Relaxed structures: PbSi5Ge6

The amount of Bi in PbSi5Ge6 was varied, by putting it in place of one Si atom (site 3 of 5) in cells of 36 and 12 atoms. In each cell the atoms and the lattice relaxed.

PbSi5Ge6 (P3m1), relaxed in r2SCAN (VASP):
{"group": "P3m1", "cell": {"a": 3.992, "c": 19.8}, "sites": [["Ge", "1a", 0, 0, 0.3595], ["Ge", "1a", 0, 0, 0.8787], ["Ge", "1b", "1/3", "2/3", 0.1996], ["Ge", "1b", "1/3", "2/3", 0.7178], ["Ge", "1c", "2/3", "1/3", 0.039], ["Ge", "1c", "2/3", "1/3", 0.5586], ["Pb", "1a", 0, 0, 0.4971], ["Si", "1a", 0, 0, 0.0001], ["Si", "1b", "1/3", "2/3", 0.3212], ["Si", "1b", "1/3", "2/3", 0.8395], ["Si", "1c", "2/3", "1/3", 0.1606], ["Si", "1c", "2/3", "1/3", 0.6784]]}

Bi substituting for Si (site 3 of 5) in PbSi5Ge6 (P3m1), 6.67% Bi, relaxed in r2SCAN (VASP):
{"group": "P31m", "cell": {"a": 6.992, "c": 19.89}, "sites": [["Bi", "1a", 0, 0, 0.3259], ["Ge", "1a", 0, 0, 0.1888], ["Ge", "1a", 0, 0, 0.7188], ["Ge", "2b", "1/3", "2/3", 0.1975], ["Ge", "2b", "1/3", "2/3", 0.7178], ["Ge", "3c", 0, 0.3332, 0.5603], ["Ge", "3c", 0, 0.335, 0.0362], ["Ge", "3c", 0, 0.6223, 0.3655], ["Ge", "3c", 0, 0.6668, 0.8773], ["Pb", "3c", 0, 0.6646, 0.5016], ["Si", "1a", 0, 0, 0.8396], ["Si", "2b", "1/3", "2/3", 0.3194], ["Si", "2b", "1/3", "2/3", 0.8392], ["Si", "3c", 0, 0.3318, 0.6799], ["Si", "3c", 0, 0.3362, 0.1574], ["Si", "3c", 0, 0.6677, 0.9983]]}

Bi substituting for Si (site 3 of 5) in PbSi5Ge6 (P3m1), 6.67% Bi, relaxed in PBEsol (GPAW):
{"group": "P31m", "cell": {"a": 6.995, "c": 19.912}, "sites": [["Bi", "1a", 0, 0, 0.3254], ["Ge", "1a", 0, 0, 0.1887], ["Ge", "1a", 0, 0, 0.7187], ["Ge", "2b", "1/3", "2/3", 0.1972], ["Ge", "2b", "1/3", "2/3", 0.7178], ["Ge", "3c", 0, 0.335, 0.0361], ["Ge", "3c", 0, 0.3352, 0.5601], ["Ge", "3c", 0, 0.6244, 0.3659], ["Ge", "3c", 0, 0.6668, 0.8774], ["Pb", "3c", 0, 0.667, 0.5014], ["Si", "1a", 0, 0, 0.8397], ["Si", "2b", "1/3", "2/3", 0.3191], ["Si", "2b", "1/3", "2/3", 0.8394], ["Si", "3c", 0, 0.3319, 0.68], ["Si", "3c", 0, 0.3365, 0.1574], ["Si", "3c", 0, 0.6678, 0.9985]]}

Bi substituting for Si (site 3 of 5) in PbSi5Ge6 (P3m1), 20% Bi, relaxed in r2SCAN (VASP):
12
Lattice="1.98 -3.4295 0 -3.96 0 0 0 0 -22.6894" pbc="T T T"
Si 0 0 -22.432
Ge 0 0 -20.028
Si -1.98 -1.143 -19.24
Ge -1.98 -1.143 -16.833
Si 0 -2.286 -16.033
Ge 0 -2.286 -13.663
Pb 0 0 -11.99
Ge 0 0 -7.936
Bi -1.98 -1.143 -6.472
Ge -1.98 -1.143 -3.712
Si 0 -2.286 -2.939
Ge 0 -2.286 -0.531

Bi substituting for Si (site 3 of 5) in PbSi5Ge6 (P3m1), 20% Bi, relaxed in PBEsol (GPAW):
12
Lattice="1.9695 -3.4113 0 -3.939 0 0 0 0 -22.4148" pbc="T T T"
Si 0 0 -22.172
Ge 0 0 -19.762
Si -1.969 -1.137 -18.962
Ge -1.969 -1.137 -16.55
Si 0 -2.274 -15.738
Ge 0 -2.274 -13.356
Pb 0 0 -11.668
Ge 0 0 -8.073
Bi -1.969 -1.137 -6.527
Ge -1.969 -1.137 -3.757
Si 0 -2.274 -2.969
Ge 0 -2.274 -0.559
